Relaxed structures: Ti3Nb3Al2C4

In Ti3Nb3Al2C4, every Nb atom was replaced by V, Cr or W. Each began in the structure of Ti3Nb3Al2C4, and the atoms and the lattice relaxed within its symmetry.

Ti3Nb3Al2C4 (P3m1), relaxed in PBE (VASP):
{"group": "P3m1", "cell": {"a": 3.119, "c": 18.75}, "sites": [["Al", "1a", 0, 0, 0.2481], ["Al", "1a", 0, 0, 0.7515], ["C", "1b", "1/3", "2/3", 0.0644], ["C", "1b", "1/3", "2/3", 0.4314], ["C", "1c", "2/3", "1/3", 0.5746], ["C", "1c", "2/3", "1/3", 0.9285], ["Nb", "1a", 0, 0, 0.5019], ["Nb", "1c", "2/3", "1/3", 0.128], ["Nb", "1c", "2/3", "1/3", 0.3686], ["Ti", "1a", 0, 0, 0.9983], ["Ti", "1b", "1/3", "2/3", 0.6323], ["Ti", "1b", "1/3", "2/3", 0.8723]]}

Ti3W3Al2C4 (P3m1), relaxed in PBE (VASP):
{"group": "P3m1", "cell": {"a": 3.04, "c": 18.748}, "sites": [["Al", "1a", 0, 0, 0.2474], ["Al", "1a", 0, 0, 0.7517], ["C", "1b", "1/3", "2/3", 0.0682], ["C", "1b", "1/3", "2/3", 0.4295], ["C", "1c", "2/3", "1/3", 0.5701], ["C", "1c", "2/3", "1/3", 0.9312], ["Ti", "1a", 0, 0, 0.0017], ["Ti", "1b", "1/3", "2/3", 0.6298], ["Ti", "1b", "1/3", "2/3", 0.8726], ["W", "1a", 0, 0, 0.503], ["W", "1c", "2/3", "1/3", 0.1308], ["W", "1c", "2/3", "1/3", 0.3641]]}

Ti3Cr3Al2C4 (P3m1), held on the lattice of Ti3Nb3Al2C4, spin-polarized, relaxed in PBE (VASP):
{"group": "P3m1", "cell": {"a": 3.119, "c": 18.751}, "sites": [["Al", "1a", 0, 0, 0.2537], ["Al", "1a", 0, 0, 0.7459], ["C", "1b", "1/3", "2/3", 0.0817], ["C", "1b", "1/3", "2/3", 0.4248], ["C", "1c", "2/3", "1/3", 0.5528], ["C", "1c", "2/3", "1/3", 0.9381], ["Cr", "1a", 0, 0, 0.4933], ["Cr", "1c", "2/3", "1/3", 0.1301], ["Cr", "1c", "2/3", "1/3", 0.3787], ["Ti", "1a", 0, 0, 0.0092], ["Ti", "1b", "1/3", "2/3", 0.6117], ["Ti", "1b", "1/3", "2/3", 0.88]]}
